Relaxed structures from a DFT study of interstitial Ta in Sb2Te3 (R-3m)

They can include metastable forms and reference structures, such as a clean host or a free molecule. Learned potentials proposed many of the starting structures, and made any amorphous part.

A periodic cell (Sb20TaTe30, charge +3), relaxed in r2SCAN+rVV10:
51
Lattice="10.7161 -3.7122 0 -4.2864 2.4748 -10.3073 0 14.8487 0" pbc="T T T"
Te 2.173 6.239 -10.296
Te 0.008 9.903 -10.21
Te 4.365 9.865 -10.216
Te 2.137 13.646 -10.244
Sb 6.407 1.171 -8.365
Sb -2.201 8.54 -8.393
Sb 6.493 8.56 -8.392
Sb 4.206 12.446 -8.4
Sb -2.086 16.165 -8.4
Sb 2.129 1.307 -8.301
Sb 4.301 4.858 -8.335
Sb 0.014 5.014 -8.349
Sb 2.091 8.745 -8.311
Sb 0.052 12.503 -8.249
Te 4.236 0.055 -6.653
Te -2.135 3.739 -6.679
Te 6.412 3.65 -6.671
Te 2.156 3.777 -6.638
Te -0.054 7.455 -6.643
Te 2.12 11.188 -6.611
Te -0.033 14.949 -6.572
Te 4.281 7.434 -6.462
Te -2.14 11.114 -6.535
Te 6.362 11.567 -6.408
Ta 6.433 9.033 -5.618
Te -0.012 2.343 -3.811
Te 4.29 2.525 -3.658
Te 8.563 2.505 -3.699
Te 2.144 6.145 -3.689
Te 0.072 9.84 -3.686
Te 8.475 9.794 -3.724
Te 2.193 13.536 -3.718
Te 6.442 -1.109 -3.637
Te 6.446 6.261 -3.64
Te 4.499 9.817 -3.637
Sb 8.544 -2.407 -2.065
Sb 2.094 1.199 -2.117
Sb -0.04 4.943 -2.036
Sb 8.593 4.976 -2.024
Sb 2.068 8.545 -1.972
Sb 4.315 12.447 -1.998
Sb 6.426 1.376 -1.935
Sb 4.24 4.977 -1.916
Sb 0.105 12.265 -1.905
Sb 6.473 8.618 -1.757
Te 0.025 7.291 -0.168
Te 4.275 0.029 -0.016
Te 8.564 0.024 -0.003
Te 2.125 3.723 -0.012
Te 2.156 11.143 -0.012
Te -0.018 14.843 -0.043

A periodic cell (Sb20TaTe30, charge +3, net moment 2 μB), relaxed in r2SCAN+rVV10:
51
Lattice="10.7161 -3.7122 0 -4.2864 2.4748 -10.3073 0 14.8487 0" pbc="T T T"
Te 2.181 6.22 -10.278
Te 2.121 13.62 -10.275
Te -0.005 9.887 -10.223
Te 4.32 9.878 -10.198
Sb 6.459 8.67 -8.56
Sb 6.423 1.142 -8.357
Sb 0.031 4.98 -8.377
Sb -2.091 16.124 -8.372
Sb 2.154 1.236 -8.291
Sb 4.306 4.841 -8.291
Sb -2.165 8.571 -8.303
Sb 2.089 8.721 -8.305
Sb 4.234 12.381 -8.332
Sb 0.066 12.454 -8.319
Te -2.143 3.709 -6.673
Te 4.255 0.036 -6.622
Te 6.422 3.645 -6.64
Te 2.145 3.714 -6.64
Te -0.029 7.407 -6.631
Te 2.123 11.175 -6.591
Te -0.047 14.897 -6.609
Te 4.176 7.357 -6.467
Te -1.995 11.027 -6.468
Te 6.397 11.32 -6.509
Ta 6.462 8.674 -5.679
Te 6.425 -1.126 -3.652
Te -0.036 2.478 -3.677
Te 8.569 2.494 -3.681
Te 2.137 6.137 -3.655
Te 6.451 6.258 -3.695
Te 0.12 9.827 -3.675
Te 4.466 9.79 -3.654
Te 8.429 9.809 -3.739
Te 2.154 13.574 -3.712
Te 4.271 2.503 -3.648
Sb 8.518 -2.388 -1.987
Sb 2.099 1.241 -1.975
Sb -0.039 4.964 -2.014
Sb 8.637 4.97 -2.034
Sb 0.079 12.317 -2.023
Sb 4.308 12.468 -2.024
Sb 6.403 1.346 -1.932
Sb 4.231 4.933 -1.921
Sb 2.149 8.559 -1.931
Sb 6.439 8.646 -1.811
Te 4.269 -0.008 -0.035
Te 8.556 -0.01 -0.007
Te 2.14 3.707 -0.025
Te 0.006 7.413 -0.031
Te 10.675 11.12 -0.042
Te 2.156 11.153 -0.037

A periodic cell (Sb20TaTe30, charge +1), relaxed in r2SCAN+rVV10:
51
Lattice="10.7161 -3.7122 0 -4.2864 2.4748 -10.3073 0 14.8487 0" pbc="T T T"
Ta 4.397 7.374 -8.688
Sb 6.495 1.137 -8.409
Sb 0.066 4.995 -8.374
Sb 1.957 8.806 -8.423
Sb 4.291 12.335 -8.383
Sb -2.094 16.099 -8.4
Sb 2.165 1.181 -8.344
Sb -2.159 8.666 -8.259
Sb 0.035 12.395 -8.325
Sb 4.336 4.596 -8.213
Sb 6.737 8.849 -8.148
Te 4.307 -0.023 -6.7
Te -2.106 3.709 -6.698
Te 0.001 14.867 -6.659
Te 6.506 3.639 -6.56
Te 2.121 3.72 -6.578
Te 0.015 7.431 -6.621
Te 2.145 11.201 -6.619
Te 6.429 11.276 -6.58
Te -2.033 11.15 -6.463
Te 4.329 7.546 -6.142
Te -0.036 9.887 -3.982
Te 8.617 2.411 -3.811
Te 6.427 6.129 -3.811
Te 8.542 9.881 -3.753
Te 6.423 -1.245 -3.723
Te 0.022 2.414 -3.697
Te 4.314 2.44 -3.68
Te 2.15 6.105 -3.719
Te 2.167 13.633 -3.695
Te 4.281 9.942 -3.639
Sb 8.633 4.937 -2.336
Sb -0.024 12.341 -2.16
Sb 8.561 -2.455 -2.015
Sb 2.144 1.249 -1.956
Sb 6.455 1.206 -2.024
Sb -0.011 4.946 -2.024
Sb 4.296 4.96 -2.037
Sb 6.401 8.629 -2.015
Sb 2.155 8.661 -2.015
Sb 4.244 12.404 -1.952
Te 4.13 7.506 -0.17
Te 8.599 -0.102 -0.085
Te 10.69 3.698 -0.052
Te 2.114 11.144 -0.068
Te 0.002 14.794 -0.064
Te 4.335 0.05 -0.029
Te 2.168 3.761 -0.007
Te 6.532 3.757 -0.002
Te 8.582 7.332 -0.039
Te 6.429 11.11 -0.024

A periodic cell (Sb20TaTe30, charge +1, net moment 2 μB), relaxed in r2SCAN+rVV10 with forces of up to 0.10 eV/Å left:
51
Lattice="10.7161 -3.7122 0 -4.2864 2.4748 -10.3073 0 14.8487 0" pbc="T T T"
Te 2.125 13.632 -10.251
Te 0.012 9.895 -10.247
Te 4.372 9.863 -10.165
Sb 6.41 1.18 -8.358
Sb 4.293 4.885 -8.362
Sb 0.015 4.96 -8.399
Sb 2.124 8.693 -8.351
Sb 2.128 1.248 -8.309
Sb -2.155 8.601 -8.303
Sb 6.468 8.575 -8.336
Sb 0.045 12.427 -8.266
Sb 4.242 12.383 -8.326
Sb -2.153 16.109 -8.346
Te -2.146 3.738 -6.683
Te 6.407 3.698 -6.653
Te 2.127 3.77 -6.659
Te -0.038 7.409 -6.663
Te 4.245 0.058 -6.628
Te 2.131 11.154 -6.599
Te -0.04 14.899 -6.596
Te 4.165 7.351 -6.5
Te -1.968 11.046 -6.425
Te 6.361 11.404 -6.413
Ta 6.456 8.742 -5.577
Te -0.029 2.369 -3.764
Te 8.497 9.802 -3.766
Te 6.452 -1.127 -3.703
Te 4.263 2.503 -3.682
Te 8.545 2.496 -3.687
Te 2.119 6.172 -3.677
Te 6.45 6.304 -3.704
Te 0.121 9.83 -3.651
Te 2.169 13.545 -3.691
Te 4.485 9.786 -3.628
Sb 8.513 -2.407 -2.049
Sb 2.083 1.239 -2.017
Sb 6.379 1.306 -1.952
Sb -0.061 4.939 -2.015
Sb 4.206 4.973 -1.975
Sb 8.646 4.95 -2.014
Sb 4.313 12.42 -1.988
Sb 2.152 8.571 -1.909
Sb 0.116 12.289 -1.949
Sb 6.504 8.637 -1.773
Te 2.127 3.729 -0.053
Te 0.012 7.341 -0.128
Te 4.255 -0.02 -0.037
Te 8.554 -0.004 -0.038
Te 6.459 3.761 0
Te 2.152 11.139 -0.027
Te 10.679 11.121 -0.027

A periodic cell (Sb20TaTe30, charge -1), relaxed in r2SCAN+rVV10:
51
Lattice="10.7161 -3.7122 0 -4.2864 2.4748 -10.3073 0 14.8487 0" pbc="T T T"
Te 0.054 9.891 -10.263
Te 6.406 13.598 -10.3
Te 2.096 13.654 -10.225
Sb 0.053 4.921 -8.385
Sb 4.32 4.898 -8.398
Sb 2.124 8.661 -8.357
Sb 4.187 12.401 -8.361
Sb -2.104 16.111 -8.363
Sb 2.138 1.244 -8.306
Sb 6.428 1.198 -8.323
Sb -2.129 8.655 -8.284
Sb -0.021 12.366 -8.294
Sb 6.322 8.763 -8.191
Te -0.016 7.411 -6.686
Te 4.256 0.057 -6.606
Te 6.422 3.744 -6.637
Te -2.121 3.76 -6.647
Te 2.139 3.812 -6.611
Te 2.119 11.153 -6.63
Te -0.023 14.876 -6.608
Te 4.194 7.286 -6.459
Te 6.364 11.317 -6.52
Te -1.902 10.994 -6.313
Ta 6.496 8.643 -5.495
Te 8.504 9.819 -3.868
Te 4.325 9.814 -3.842
Te 6.442 -1.198 -3.689
Te -0.022 2.409 -3.711
Te 4.256 2.464 -3.73
Te 8.574 2.455 -3.712
Te 2.118 6.19 -3.668
Te 6.453 6.319 -3.69
Te 2.149 13.552 -3.678
Te 0.136 9.839 -3.61
Sb 8.507 -2.431 -1.987
Sb 2.081 1.267 -1.966
Sb 6.378 1.28 -2.004
Sb 8.681 4.937 -1.988
Sb -0.048 4.951 -1.985
Sb 4.197 4.963 -2.004
Sb 0.094 12.303 -1.954
Sb 4.287 12.334 -2.03
Sb 2.226 8.606 -1.879
Sb 6.539 8.646 -1.813
Te 8.56 -0.033 -0.053
Te 2.143 3.732 -0.06
Te 0.018 7.467 -0.073
Te 4.282 -0.06 -0.035
Te 6.465 3.754 -0.02
Te 8.531 7.45 -0.001
Te 2.111 11.141 -0.009

A periodic cell (Sb20TaTe30, net moment 1 μB), relaxed in r2SCAN+rVV10:
51
Lattice="10.7161 -3.7122 0 -4.2864 2.4748 -10.3073 0 14.8487 0" pbc="T T T"
Te 2.193 6.225 -10.302
Te 4.25 9.924 -10.301
Te 2.101 13.625 -10.267
Te 0.036 9.889 -10.245
Sb 6.432 1.177 -8.351
Sb 0.046 4.936 -8.404
Sb 4.325 4.883 -8.37
Sb 4.204 12.379 -8.356
Sb -2.117 16.107 -8.373
Sb 2.138 1.226 -8.322
Sb -2.122 8.648 -8.283
Sb 2.102 8.684 -8.341
Sb -0.009 12.389 -8.292
Sb 6.323 8.726 -8.219
Te -2.117 3.735 -6.68
Te 2.142 3.759 -6.661
Te -0.012 7.408 -6.665
Te 4.254 0.039 -6.634
Te 6.433 3.709 -6.65
Te 2.118 11.165 -6.62
Te -0.037 14.888 -6.617
Te 4.197 7.313 -6.483
Te 6.368 11.333 -6.494
Te -1.895 11 -6.332
Ta 6.5 8.655 -5.515
Te 4.321 9.842 -3.804
Te 8.474 9.817 -3.807
Te 6.426 -1.163 -3.683
Te -0.026 2.438 -3.691
Te 4.254 2.48 -3.693
Te 8.573 2.475 -3.689
Te 2.135 6.175 -3.662
Te 6.467 6.297 -3.7
Te 2.144 13.557 -3.686
Te 0.131 9.831 -3.626
Sb 8.501 -2.398 -2.015
Sb 2.082 1.25 -1.964
Sb 6.384 1.304 -1.973
Sb 8.685 4.946 -1.983
Sb -0.039 4.97 -1.976
Sb 4.217 4.954 -1.996
Sb 0.11 12.294 -1.957
Sb 4.288 12.341 -2.019
Sb 2.214 8.599 -1.888
Sb 6.52 8.636 -1.811
Te 2.145 3.727 -0.054
Te 4.268 -0.04 -0.033
Te 8.56 -0.015 -0.041
Te 0.023 7.461 -0.05
Te 2.115 11.134 -0.031
Te 10.677 11.123 -0.023

A periodic cell (Sb20TaTe30, charge +2, net moment 1 μB), relaxed in r2SCAN+rVV10:
51
Lattice="10.7161 -3.7122 0 -4.2864 2.4748 -10.3073 0 14.8487 0" pbc="T T T"
Te 2.174 6.254 -10.28
Te 2.131 13.634 -10.265
Te 0 9.91 -10.239
Te 4.367 9.871 -10.195
Sb 6.419 1.183 -8.371
Sb 0.019 5.008 -8.372
Sb 6.471 8.536 -8.351
Sb -2.175 8.58 -8.363
Sb 4.262 12.402 -8.355
Sb -2.116 16.144 -8.394
Sb 2.14 1.279 -8.316
Sb 4.299 4.854 -8.336
Sb 2.094 8.749 -8.299
Sb 0.075 12.495 -8.299
Te 4.242 0.064 -6.66
Te -2.139 3.734 -6.696
Te 6.417 3.683 -6.659
Te 2.144 3.767 -6.645
Te -0.055 7.456 -6.639
Te 2.125 11.202 -6.601
Te -0.036 14.928 -6.601
Te 4.241 7.427 -6.492
Te -2.069 11.089 -6.492
Te 6.36 11.523 -6.381
Ta 6.451 8.923 -5.591
Te -0.022 2.352 -3.804
Te 4.278 2.52 -3.66
Te 8.551 2.51 -3.695
Te 2.145 6.142 -3.704
Te 6.457 6.276 -3.694
Te 0.088 9.849 -3.674
Te 8.453 9.836 -3.738
Te 2.18 13.551 -3.696
Te 6.42 -1.082 -3.642
Te 4.468 9.816 -3.629
Sb 8.527 -2.378 -2.08
Sb 2.093 1.231 -2.06
Sb -0.041 4.956 -2.046
Sb 8.619 4.987 -2.02
Sb 4.311 12.43 -1.963
Sb 6.411 1.37 -1.929
Sb 4.244 4.981 -1.945
Sb 2.105 8.545 -1.93
Sb 0.125 12.286 -1.93
Sb 6.485 8.631 -1.776
Te 0.012 7.301 -0.171
Te 4.249 0.025 -0.021
Te 8.556 0.023 -0.008
Te 2.13 3.73 -0.037
Te 2.135 11.136 -0.042
Te 10.683 11.139 -0.039

A periodic cell (Sb20TaTe30, charge +2, net moment 3 μB), relaxed in r2SCAN+rVV10 with forces of up to 0.12 eV/Å left:
51
Lattice="10.7161 -3.7122 0 -4.2864 2.4748 -10.3073 0 14.8487 0" pbc="T T T"
Te 0.014 9.912 -10.252
Te 4.349 9.889 -10.191
Te 2.129 13.668 -10.241
Sb 6.481 8.675 -8.483
Sb 0.02 4.984 -8.389
Sb 6.409 1.187 -8.348
Sb 2.14 1.274 -8.289
Sb 4.29 4.897 -8.346
Sb -2.159 8.593 -8.32
Sb 2.102 8.712 -8.345
Sb 4.228 12.414 -8.332
Sb 0.058 12.453 -8.299
Sb -2.127 16.13 -8.335
Te 6.417 3.705 -6.656
Te -2.14 3.763 -6.665
Te -0.029 7.422 -6.662
Te 4.245 0.07 -6.618
Te 2.131 3.785 -6.643
Te 2.137 11.171 -6.6
Te -0.033 14.921 -6.6
Te 4.158 7.359 -6.52
Te -1.988 11.042 -6.509
Te 6.389 11.333 -6.499
Ta 6.449 8.672 -5.588
Te 6.447 -1.136 -3.692
Te -0.033 2.459 -3.715
Te 4.26 2.514 -3.688
Te 8.556 2.51 -3.698
Te 2.112 6.183 -3.661
Te 6.46 6.331 -3.669
Te 0.119 9.848 -3.66
Te 8.501 9.833 -3.746
Te 2.162 13.582 -3.707
Te 4.49 9.814 -3.639
Sb 8.525 -2.38 -1.985
Sb 2.093 1.258 -1.986
Sb 6.379 1.338 -1.968
Sb -0.068 4.946 -2.03
Sb 4.199 4.967 -1.964
Sb 8.642 4.966 -2.018
Sb 0.08 12.324 -1.988
Sb 4.313 12.498 -2.034
Sb 2.149 8.585 -1.914
Sb 6.469 8.679 -1.794
Te 2.13 3.727 -0.053
Te 0.007 7.43 -0.059
Te 4.266 0 -0.046
Te 8.557 0.009 -0.038
Te 6.46 3.772 -0.003
Te 10.682 11.138 -0.036
Te 2.162 11.159 -0.001

A periodic cell (Sb20TaTe30, charge +3), relaxed in r2SCAN+rVV10 with forces of up to 0.17 eV/Å left:
51
Lattice="10.7161 -3.7122 0 -4.2864 2.4748 -10.3073 0 14.8487 0" pbc="T T T"
Te 4.318 9.854 -10.254
Te 2.086 13.597 -10.301
Te -0.03 9.857 -10.237
Sb 6.458 8.668 -8.544
Sb 6.393 1.134 -8.418
Sb -0.007 4.965 -8.429
Sb 2.057 8.731 -8.396
Sb 4.165 12.405 -8.445
Sb -2.085 16.123 -8.449
Sb 2.125 1.257 -8.348
Sb 4.293 4.868 -8.309
Sb -2.208 8.587 -8.318
Sb 0 12.466 -8.281
Te 4.234 0.015 -6.69
Te 6.385 3.615 -6.679
Te -2.165 3.702 -6.73
Te 2.114 3.719 -6.691
Te -0.054 7.393 -6.704
Te 2.108 11.162 -6.652
Te 6.356 11.276 -6.621
Te -0.069 14.91 -6.619
Te 4.168 7.349 -6.476
Te -1.993 10.989 -6.42
Ta 6.444 8.689 -5.718
Te -0.052 2.418 -3.752
Te 8.395 9.77 -3.759
Te 2.154 13.543 -3.769
Te 6.429 -1.179 -3.732
Te 4.257 2.486 -3.697
Te 8.547 2.475 -3.723
Te 2.088 6.112 -3.7
Te 6.422 6.263 -3.745
Te 4.485 9.738 -3.721
Te 0.088 9.798 -3.738
Sb 2.076 1.226 -2.071
Sb 8.61 4.943 -2.06
Sb 0.041 12.306 -2.062
Sb 4.304 12.41 -2.1
Sb 8.502 -2.391 -2.022
Sb 6.396 1.327 -1.994
Sb -0.058 4.936 -2.037
Sb 4.204 4.937 -1.966
Sb 2.095 8.559 -2.02
Sb 6.426 8.604 -1.804
Te 4.259 -0.047 -0.09
Te 2.111 3.707 -0.078
Te -0.012 7.386 -0.119
Te 2.154 11.14 -0.079
Te 10.67 11.086 -0.095
Te 8.529 -0.02 -0.049
Te 6.444 3.723 -0.044

A periodic cell (Sb20TaTe30, charge +3), relaxed in r2SCAN+rVV10:
51
Lattice="10.7161 -3.7122 0 -4.2864 2.4748 -10.3073 0 14.8487 0" pbc="T T T"
Te -0.015 2.477 -10.301
Te -0.049 9.919 -10.304
Te 4.294 9.901 -10.266
Te -2.149 13.577 -10.299
Ta -2.203 11.124 -8.831
Sb 4.281 4.969 -8.385
Sb 6.402 1.214 -8.337
Sb 2.148 1.294 -8.306
Sb 0 4.892 -8.346
Sb 2.05 8.709 -8.288
Sb 4.269 12.464 -8.313
Sb -2.139 16.118 -8.327
Sb -2.179 8.331 -8.198
Sb 6.09 8.856 -8.175
Sb 0.209 12.627 -8.239
Te 4.264 0.05 -6.602
Te -2.163 3.739 -6.64
Te 2.137 3.743 -6.646
Te 6.348 3.717 -6.581
Te -0.009 7.428 -6.557
Te 4.172 7.457 -6.554
Te 2.135 11.175 -6.586
Te 6.39 11.233 -6.567
Te -0.008 15.021 -6.519
Te -2.166 11.269 -6.256
Te -0.015 2.43 -3.755
Te 2.151 6.131 -3.85
Te 0.001 9.888 -3.796
Te 4.33 9.917 -3.775
Te 6.441 -1.219 -3.668
Te 4.283 2.435 -3.689
Te 8.56 2.462 -3.684
Te 6.398 6.122 -3.734
Te 8.558 9.944 -3.653
Te 2.158 13.614 -3.67
Sb 2.115 8.608 -2.322
Sb 6.385 8.71 -2.05
Sb 8.533 -2.432 -1.951
Sb 2.081 1.268 -2
Sb 6.4 1.29 -1.963
Sb -0.016 4.916 -2.05
Sb 4.251 4.94 -2.043
Sb 8.527 4.953 -2.037
Sb -0.032 12.364 -1.997
Sb 4.291 12.414 -2.012
Te 0.015 7.441 -0.056
Te 6.484 11.139 -0.069
Te 8.602 0.067 -0.017
Te 2.129 3.702 -0.018
Te 6.411 3.763 -0.043
Te 0.004 14.845 -0.002

A periodic cell (Sb20TaTe30, charge +2, net moment 1 μB), relaxed in r2SCAN+rVV10 with forces of up to 0.12 eV/Å left:
51
Lattice="10.7161 -3.7122 0 -4.2864 2.4748 -10.3073 0 14.8487 0" pbc="T T T"
Te -4.26 2.534 -10.26
Te 4.285 2.524 -10.274
Te 4.287 9.922 -10.263
Te -2.133 13.653 -10.287
Te 2.167 13.667 -10.27
Te 6.416 6.314 -10.184
Sb -0.06 5.018 -8.529
Sb 6.308 1.358 -8.352
Sb 4.29 5.093 -8.398
Sb 2.196 8.687 -8.355
Sb 0.023 12.313 -8.366
Sb 2.114 1.247 -8.321
Sb -2.226 8.683 -8.286
Sb 6.461 8.699 -8.284
Sb 4.336 12.418 -8.276
Sb -2.094 16.049 -8.259
Te 1.964 3.874 -6.657
Te 4.252 0.104 -6.609
Te -2.033 3.839 -6.569
Te 6.302 3.832 -6.644
Te -0.036 7.383 -6.587
Te 4.282 7.5 -6.626
Te 2.151 11.141 -6.643
Te -2.138 11.152 -6.621
Te 6.455 11.269 -6.551
Te 0.002 14.771 -6.64
Ta -0.05 4.891 -4.708
Te 0.052 2.249 -3.883
Te 8.401 2.618 -3.899
Te 2.22 6.274 -3.806
Te 6.466 -1.255 -3.709
Te 4.292 2.476 -3.712
Te 6.464 6.24 -3.655
Te 2.167 13.607 -3.657
Te 4.289 9.921 -3.637
Te 8.567 9.939 -3.613
Te 0.001 9.989 -3.648
Sb 6.373 1.199 -2.036
Sb 2.175 1.272 -1.969
Sb 4.328 4.928 -1.98
Sb 8.581 5.048 -1.993
Sb 2.123 8.804 -1.977
Sb 4.279 12.41 -1.983
Sb 8.538 -2.458 -1.933
Sb 0.001 5.075 -1.942
Sb 6.404 8.67 -1.905
Sb -0.001 12.489 -1.931
Te 2.079 3.782 -0.116
Te 6.416 3.758 -0.079
Te 4.296 0.053 -0.031
Te 4.246 7.426 -0.021

A periodic cell (Sb20TaTe30, charge +2, net moment 1 μB), relaxed in r2SCAN+rVV10:
51
Lattice="10.7161 -3.7122 0 -4.2864 2.4748 -10.3073 0 14.8487 0" pbc="T T T"
Ta 4.344 7.379 -8.76
Sb 6.484 1.144 -8.394
Sb 0.053 4.967 -8.389
Sb 0.019 12.421 -8.35
Sb 4.304 12.355 -8.374
Sb -2.1 16.113 -8.362
Sb 2.158 1.181 -8.341
Sb -2.186 8.674 -8.3
Sb 1.896 8.824 -8.297
Sb 4.315 4.592 -8.221
Sb 6.703 8.88 -8.196
Te 4.309 -0.018 -6.684
Te -2.109 3.713 -6.686
Te 2.114 3.706 -6.589
Te 6.482 3.664 -6.574
Te -0.027 7.428 -6.606
Te -2.078 11.15 -6.553
Te 2.13 11.209 -6.611
Te 6.44 11.287 -6.552
Te 0.004 14.87 -6.642
Te 4.282 7.537 -6.202
Te 0.032 9.884 -3.883
Te 8.612 2.407 -3.825
Te 6.442 6.135 -3.812
Te 6.436 -1.268 -3.747
Te 0.027 2.416 -3.703
Te 4.319 2.445 -3.687
Te 2.153 6.1 -3.724
Te 4.29 9.929 -3.662
Te 8.586 9.875 -3.735
Te 2.177 13.62 -3.69
Sb 8.608 4.921 -2.337
Sb 0.004 12.357 -2.104
Sb 8.553 -2.456 -2.025
Sb 6.452 1.194 -2.034
Sb 2.147 1.258 -1.972
Sb -0.006 4.936 -2.032
Sb 4.296 4.942 -2.031
Sb 6.428 8.633 -2.029
Sb 2.16 8.667 -2.042
Sb 4.259 12.402 -1.96
Te 8.599 -0.085 -0.071
Te 4.227 7.466 -0.079
Te 2.173 11.133 -0.079
Te 4.341 0.041 -0.028
Te 2.164 3.747 -0.032
Te 6.503 3.734 -0.029
Te 8.589 7.346 -0.036
Te -0.012 7.414 -0.028
Te 6.453 11.109 -0.03
Te 0.012 14.807 -0.044

A periodic cell (Sb20TaTe30, charge +1), relaxed in r2SCAN+rVV10:
51
Lattice="10.7161 -3.7122 0 -4.2864 2.4748 -10.3073 0 14.8487 0" pbc="T T T"
Te -4.226 2.494 -10.253
Te -2.152 6.181 -10.269
Te 6.432 6.182 -10.268
Te 0.029 9.916 -10.282
Te 4.338 9.937 -10.269
Te 2.203 13.635 -10.302
Te -2.075 13.634 -10.248
Sb 2.091 1.273 -8.486
Sb 6.38 1.318 -8.398
Sb 2.193 8.572 -8.356
Sb -0.093 4.934 -8.328
Sb 4.34 4.948 -8.329
Sb -2.1 8.622 -8.338
Sb 6.521 8.658 -8.331
Sb 0.097 12.288 -8.263
Sb 4.316 12.402 -8.315
Sb -2.248 16.173 -8.333
Te -2.257 3.809 -6.658
Te 2.101 3.657 -6.558
Te 6.427 3.756 -6.637
Te 0.006 7.417 -6.635
Te 4.327 7.401 -6.649
Te 2.201 11.029 -6.646
Te -2.093 11.148 -6.619
Te 6.456 11.189 -6.608
Te 4.268 0.069 -6.522
Te 0.145 14.935 -6.536
Ta 2.089 1.235 -4.764
Te -0.219 2.612 -3.995
Te 4.385 2.562 -3.82
Te 2.222 13.416 -3.842
Te 6.478 -1.283 -3.701
Te 8.597 2.506 -3.657
Te 2.136 6.254 -3.652
Te 8.645 9.859 -3.679
Te 6.436 6.201 -3.631
Te 0.005 9.915 -3.606
Te 4.342 9.877 -3.64
Sb 2.294 1.236 -2.055
Sb 8.6 -2.507 -2.011
Sb 6.508 1.191 -1.982
Sb -0.007 4.975 -2.021
Sb 4.252 5.067 -1.974
Sb 6.454 8.689 -1.961
Sb 4.37 12.389 -1.971
Sb 8.545 4.953 -1.903
Sb 2.153 8.745 -1.918
Sb -0.008 12.362 -1.919
Te 8.57 0.02 -0.083
Te 4.346 -0.017 -0.011
Te 6.386 3.691 -0.039

A periodic cell (Sb20TaTe30, charge +1), relaxed in r2SCAN+rVV10 with forces of up to 0.13 eV/Å left:
51
Lattice="10.7161 -3.7122 0 -4.2864 2.4748 -10.3073 0 14.8487 0" pbc="T T T"
Te 2.136 6.154 -10.266
Te -4.171 9.805 -10.167
Sb 2.111 1.279 -8.458
Sb -0.016 12.372 -8.46
Sb -2.164 16.011 -8.457
Sb 6.409 1.07 -8.397
Sb 6.414 8.608 -8.381
Sb 2.176 8.735 -8.367
Sb 4.283 12.356 -8.379
Sb 4.241 5.038 -8.343
Sb -2.2 8.395 -8.343
Sb -0.015 4.962 -8.228
Te -0.021 14.826 -6.773
Te 4.244 0.02 -6.708
Te -2.187 3.664 -6.694
Te 2.078 3.733 -6.662
Te 2.084 11.167 -6.692
Te 6.377 11.169 -6.722
Te 4.281 7.452 -6.644
Te 6.401 3.684 -6.545
Te -2.214 11.488 -6.397
Te 0.171 7.389 -6.302
Ta -2.104 8.873 -5.611
Te 2.087 13.425 -3.88
Te 4.289 2.383 -3.814
Te -0.054 2.466 -3.765
Te 8.59 2.52 -3.773
Te -0.143 9.837 -3.794
Te 6.386 -1.222 -3.714
Te 2.257 6.083 -3.721
Te 4.298 9.811 -3.716
Te 8.497 10.036 -3.688
Te 6.626 6.023 -3.647
Sb 2.096 1.206 -2.165
Sb -0.094 12.427 -2.171
Sb 0.072 4.908 -2.053
Sb 8.506 -2.376 -1.985
Sb 6.392 1.227 -2.026
Sb 2.292 8.535 -2.01
Sb 4.185 12.385 -2.044
Sb 4.257 4.751 -1.95
Sb 6.419 8.672 -1.948
Sb 8.618 4.864 -1.812
Te 2.136 3.497 -0.291
Te 4.255 0.026 -0.083
Te 4.24 7.353 -0.101
Te 2.071 11.107 -0.11
Te 6.352 11.136 -0.078
Te 10.676 11.131 -0.056
Te 8.588 0.043 -0.037
Te 8.529 7.403 -0.014

A periodic cell (Sb20TaTe30, charge -1), relaxed in r2SCAN+rVV10:
51
Lattice="10.7161 -3.7122 0 -4.2864 2.4748 -10.3073 0 14.8487 0" pbc="T T T"
Te -2.152 6.134 -10.271
Te 0.055 9.936 -10.256
Te 4.343 9.922 -10.284
Te 2.176 13.63 -10.291
Te 2.174 6.164 -10.218
Te 6.453 6.193 -10.238
Te 4.292 2.59 -10.111
Sb 2.121 1.339 -8.459
Sb -2.269 16.111 -8.514
Sb 6.359 1.252 -8.271
Sb 0.109 4.921 -8.261
Sb -2.05 8.618 -8.314
Sb 2.236 8.634 -8.318
Sb 6.512 8.604 -8.271
Sb 0.011 12.351 -8.335
Sb 4.2 12.457 -8.335
Sb 4.378 4.972 -8.228
Te 4.165 0.068 -6.676
Te -0.232 15.02 -6.689
Te -2.154 3.566 -6.565
Te 2.187 3.705 -6.582
Te 6.491 3.715 -6.575
Te 0.056 7.419 -6.576
Te -2.139 11.052 -6.588
Te 2.14 11.236 -6.627
Te 4.331 7.584 -6.507
Te 6.497 11.208 -6.431
Ta 8.538 12.313 -4.744
Te 6.205 -1.14 -3.963
Te 8.668 9.645 -3.925
Te 0.09 2.56 -3.827
Te 2.191 6.084 -3.67
Te 0.059 9.828 -3.682
Te 4.323 9.871 -3.688
Te 2.148 13.63 -3.685
Te 8.601 2.445 -3.638
Te 4.338 2.477 -3.601
Te 6.44 6.142 -3.623
Sb 8.525 -2.312 -2.018
Sb 6.421 1.262 -1.998
Sb 8.606 4.987 -1.951
Sb 6.472 8.649 -1.973
Sb 2.161 8.663 -1.986
Sb 0.05 12.398 -1.996
Sb 4.279 12.355 -1.992
Sb 2.144 1.224 -1.927
Sb 0.021 5.008 -1.922
Sb 4.276 4.955 -1.872
Te 10.582 -3.634 -0.2
Te 2.182 11.098 -0.061
Te 4.244 0.013 -0.032
